InAl2C (R-3m)

InAl2C was modelled from GaAl2C (R-3m) by replacing Ga by In.

We optimised the atoms and lattice with plane-wave r2SCAN in our DFT code, keeping the symmetry. We then ran RPA@r2SCAN (VASP) on the result. For comparison we relaxed it with PBEsol (our DFT code) and the machine-learned potential MACE-MPA-0.

Computing times, on virtual CPUs of a shared AMD EPYC server
Method | k-points | One run
r2SCAN (our DFT code) | 14×14×14 | 46 s on 1 CPU
r2SCAN (VASP) | 14×14×14 | not given
PBEsol (our DFT code) | 14×14×14 | 37 s on 1 CPU
MS2 (VASP) | 14×14×14 | not given
HSE06 (our DFT code) | 11×11×11 | 46 s on 6 CPUs
HISS (our DFT code) | 11×11×11 | 39 s on 6 CPUs
RPA@r2SCAN (VASP) | n/a | not given
MACE-MPA-0 | n/a | under 1 s on 1 CPU
One run is the wall time to compute the 4-atom cell from scratch, at fixed geometry with those k-points, plus any analysis of its bands, orbitals and charges, which differs between methods. The RPA's time for a cell covers about twenty starts of its program, on the primitive cell and several k-meshes, which count as one run.

The formation energy's elemental references include diamond-cubic C. The RPA's numerical error is about 5 meV per atom in a crystal with a clear gap and 15 in one without, or at times three times that, so it doesn't resolve smaller differences. The density of states is a broadened average over interpolated bands, and can be 20% or more from the value at the Fermi level itself.

Property | r2SCAN | PBEsol | RPA@r2SCAN | MACE-MPA-0
Formation energy (eV/atom) | −0.043 | 0.029 | −0.069 | 0.036
Volume per atom (Å³) | 16.00 | 15.83 | n/a | 16.18
Bulk modulus (GPa) | n/a | 103 | n/a | 78
Density of states at E_F (states/eV per atom) | 0.11 | 0.14 | n/a | n/a
Shear modulus (GPa) | n/a | 46 | n/a | 24
Highest phonon at Γ (cm⁻¹) | n/a | 551 | n/a | 450

It has no band gap in r2SCAN. It has none in HSE06 or HISS either.

At 0 K, PBEsol finds no imaginary vibration at the zone centre.

The crystal is trigonal (R-3m). Its primitive cell in POSCAR format:
InAl2C
1.0
-3.1747 0 0
1.5874 -2.7494 0
1.5874 0.9165 7.3317
C Al In
1 2 1
Direct
0 0.5 0.5
0.2411 0.1205 0.3616
0.7589 0.8795 0.6384
0 0 0